Relaxed structures: Ba2PbTiO6

One point defect at a time was put into Ba2PbTiO6: O vacancy (6-fold site); Ti vacancy; Pb-on-Ba antisite. The perfect cell has 40 atoms. Its lattice was held, and the atoms relaxed.

A neutral O vacancy (6-fold site) in Ba2PbTiO6 (P4mm), 40-atom cell, relaxed in PBE:
{"group": "I4mm", "cell": {"a": 11.701, "c": 8.717}, "sites": [["Ba", "8d", 0, 0.2473, 0.438], ["Ba", "8d", 0, 0.2593, 0.9492], ["O", "2a", 0, 0, 0.452], ["O", "4b", 0, 0.5, 0.4607], ["O", "8c", 0.1277, 0.1277, 0.7541], ["O", "8c", 0.1383, 0.1383, 0.22], ["O", "8c", 0.242, 0.242, 0.4875], ["O", "16e", 0.129, 0.3667, 0.7225], ["Pb", "2a", 0, 0, 0.1695], ["Pb", "2a", 0, 0, 0.6978], ["Pb", "4b", 0, 0.5, 0.2071], ["Ti", "8c", 0.2494, 0.2494, 0.6916]]}

A neutral Ti vacancy in Ba2PbTiO6 (P4mm), 40-atom cell, spin-polarized, relaxed in PBE:
{"group": "I4mm", "cell": {"a": 11.701, "c": 8.717}, "sites": [["Ba", "8d", 0, 0.2434, 0.6864], ["Ba", "8d", 0, 0.2443, 0.22], ["O", "2a", 0, 0, 0.2094], ["O", "2a", 0, 0, 0.7532], ["O", "4b", 0, 0.5, 0.2335], ["O", "8c", 0.1179, 0.1179, 0.989], ["O", "8c", 0.1278, 0.1278, 0.4525], ["O", "8c", 0.2398, 0.2398, 0.7123], ["O", "16e", 0.1167, 0.3827, 0.9724], ["Pb", "8c", 0.2454, 0.2454, 0.9602], ["Ti", "2a", 0, 0, 0.9557], ["Ti", "4b", 0, 0.5, 0.4373]]}

A neutral Pb-on-Ba antisite in Ba2PbTiO6 (P4mm), 40-atom cell, relaxed in PBE:
{"group": "Imm2", "cell": {"a": 11.701, "b": 11.701, "c": 8.717}, "sites": [["Ba", "2a", 0, 0, 0.4535], ["Ba", "2a", 0, 0, 0.9473], ["Ba", "2b", 0, 0.5, 0.4487], ["Ba", "8e", 0.2481, 0.2503, 0.9507], ["O", "4c", 0.2487, 0, 0.9902], ["O", "4c", 0.2499, 0, 0.4817], ["O", "4d", 0, 0.2398, 0.9647], ["O", "4d", 0, 0.2509, 0.462], ["O", "8e", 0.1265, 0.3844, 0.7293], ["O", "8e", 0.1318, 0.1177, 0.7192], ["O", "8e", 0.1335, 0.1195, 0.2254], ["O", "8e", 0.1358, 0.3801, 0.2298], ["Pb", "2b", 0, 0.5, 0.9005], ["Pb", "4d", 0, 0.2473, 0.7095], ["Pb", "4d", 0, 0.2541, 0.2091], ["Ti", "4c", 0.2448, 0, 0.1935], ["Ti", "4c", 0.2467, 0.5, 0.1853]]}
